Relaxed structures: MnFe2PtNi12

One point defect at a time was put into MnFe2PtNi12: Pt-on-Fe antisite; N interstitial. The perfect cell has 32 atoms. Its lattice was held, and the atoms relaxed.

MnFe2PtNi12 (I4/mmm), spin-polarized, relaxed in r2SCAN:
{"group": "I4/mmm", "cell": {"a": 5.039, "c": 14.133}, "sites": [["Fe", "4e", 0, 0, 0.2467], ["Mn", "2a", 0, 0, 0], ["Ni", "4c", 0, 0.5, 0], ["Ni", "4d", 0, 0.5, 0.25], ["Ni", "16m", 0.2494, 0.2494, 0.3709], ["Pt", "2b", 0, 0, 0.5]]}

MnFe2PtNi12 (I4/mmm), spin-polarized, relaxed in PBEsol:
{"group": "I4/mmm", "cell": {"a": 4.99, "c": 14.076}, "sites": [["Fe", "4e", 0, 0, 0.2478], ["Mn", "2a", 0, 0, 0], ["Ni", "4c", 0, 0.5, 0], ["Ni", "4d", 0, 0.5, 0.25], ["Ni", "16m", 0.2488, 0.2488, 0.1289], ["Pt", "2b", 0, 0, 0.5]]}

A neutral Pt-on-Fe antisite in MnFe2PtNi12 (I4/mmm), 32-atom cell, spin-polarized, relaxed in r2SCAN:
32
Lattice="-5.0395 5.0395 0 -5.0395 -5.0395 0 2.5197 2.5197 7.0663" pbc="T T T"
Ni -5.039 -2.524 0.006
Ni -7.564 0.001 0.006
Mn -5.039 0 0.002
Ni -2.515 -0.001 0.006
Ni -5.04 2.524 0.006
Pt -2.52 2.52 0
Ni -3.776 -3.776 1.817
Ni -3.782 -1.257 1.818
Ni -1.263 -1.263 1.817
Ni -6.272 -1.232 1.794
Ni -3.807 1.232 1.794
Ni -1.236 1.236 1.791
Ni -6.297 1.257 1.818
Ni -3.804 3.804 1.791
Ni -5.004 -2.518 3.524
Ni -7.557 0.035 3.524
Fe -5.039 0 3.501
Ni -2.522 -0.035 3.524
Fe 0 0 3.487
Ni -5.075 2.518 3.524
Fe -2.52 -2.52 3.572
Pt -2.52 2.52 3.576
Ni -3.773 -1.267 5.248
Ni -6.306 1.267 5.248
Ni -1.268 -1.268 5.25
Ni -3.805 1.235 5.279
Ni -1.236 1.236 5.278
Ni 1.268 1.268 5.25
Ni -3.803 3.803 5.278
Ni -1.235 3.805 5.279
Mn -2.52 -2.52 7.06
Pt 0 0 7.059

A neutral Pt-on-Fe antisite in MnFe2PtNi12 (I4/mmm), 32-atom cell, spin-polarized, relaxed in PBEsol:
32
Lattice="-4.9899 4.9899 0 -4.9899 -4.9899 0 2.495 2.495 7.0381" pbc="T T T"
Ni -4.989 -2.499 0.004
Ni -7.489 0.001 0.004
Ni -2.491 -0.001 0.004
Ni -4.991 2.499 0.004
Pt -2.495 2.495 0.007
Ni -3.745 -3.745 1.807
Ni -6.201 -1.211 1.78
Ni -3.75 -1.24 1.806
Ni -1.245 -1.245 1.807
Ni -6.23 1.24 1.806
Ni -3.779 1.211 1.78
Ni -1.213 1.213 1.78
Ni -3.777 3.777 1.78
Ni -4.95 -2.493 3.515
Fe -2.495 -2.495 3.545
Ni -7.483 0.04 3.515
Fe -4.99 0 3.502
Ni -2.497 -0.04 3.515
Fe 0 0 3.489
Ni -5.03 2.493 3.515
Pt -2.495 2.495 3.536
Ni -3.729 -1.261 5.232
Ni -1.261 -1.261 5.233
Ni -6.251 1.261 5.232
Ni 1.261 1.261 5.233
Ni -3.761 1.229 5.26
Ni -1.23 1.23 5.259
Ni -3.76 3.76 5.259
Ni -1.229 3.761 5.26
Mn -2.495 -2.495 7.033
Pt 0 0 7.036
Mn -2.495 2.495 7.033

A neutral N interstitial in MnFe2PtNi12 (I4/mmm), 32-atom cell, spin-polarized, relaxed in r2SCAN:
33
Lattice="-5.0395 5.0395 0 -5.0395 -5.0395 0 2.5197 2.5197 7.0663" pbc="T T T"
Ni -5.033 -2.571 0.004
Ni -7.582 -0.022 0.004
Ni -2.486 -0.024 0.004
Ni -5.035 2.525 0.004
Pt -2.514 2.497 0.004
Mn -5.034 -0.023 0.088
Ni -6.282 -1.271 1.798
Ni -3.77 -1.287 1.807
Ni -8.813 1.238 1.804
Ni -6.298 1.241 1.807
Ni -3.786 1.225 1.798
Ni -1.238 1.221 1.794
Ni -6.294 3.756 1.804
Ni -3.79 3.773 1.794
Fe -2.514 2.497 3.4
Ni -5.012 -2.542 3.492
Ni -7.553 -0.001 3.492
Fe -5.034 -0.023 3.457
Ni -2.514 -0.045 3.492
Fe -7.553 2.497 3.55
Ni -5.055 2.497 3.492
Fe -5.034 5.017 3.454
Ni -3.76 -1.297 5.227
Ni -3.824 1.187 5.243
Ni -1.204 1.187 5.239
Ni -6.307 1.251 5.227
N -2.514 2.497 5.242
Ni -6.309 3.742 5.225
Ni -3.824 3.807 5.239
Ni -1.204 3.807 5.243
Ni -3.759 6.292 5.225
Mn -2.514 7.536 7.045
Pt -5.034 5.017 7.06

A neutral N interstitial in MnFe2PtNi12 (I4/mmm), 32-atom cell, spin-polarized, relaxed in PBEsol:
33
Lattice="-4.9899 4.9899 0 -4.9899 -4.9899 0 2.495 2.495 7.0381" pbc="T T T"
Ni -4.984 -2.544 0.008
Ni -7.506 -0.023 0.008
Ni -2.462 -0.023 0.008
Ni -4.984 2.499 0.008
Pt -2.489 2.472 0
Mn -4.984 -0.023 0.061
Ni -6.216 -1.254 1.788
Ni -3.748 -1.259 1.784
Ni -8.735 1.216 1.792
Ni -6.221 1.214 1.784
Ni -3.752 1.209 1.788
Ni -1.229 1.212 1.795
Ni -6.223 3.728 1.792
Ni -3.749 3.733 1.795
Fe -2.489 2.472 3.423
Fe -4.984 4.967 3.448
Ni -4.957 -2.516 3.474
Ni -7.477 0.005 3.474
Fe -4.984 -0.023 3.454
Ni -2.491 -0.05 3.474
Fe -7.479 2.472 3.521
Ni -5.011 2.471 3.474
Ni -3.714 -1.292 5.206
Ni -6.254 1.247 5.206
Ni -3.785 1.176 5.219
Ni -1.194 1.177 5.217
N -2.489 2.472 5.248
Ni -6.254 3.697 5.205
Ni -3.784 3.767 5.217
Ni -1.193 3.769 5.219
Ni -3.714 6.238 5.205
Pt -4.984 4.967 7.031
Mn -2.489 7.462 7.019
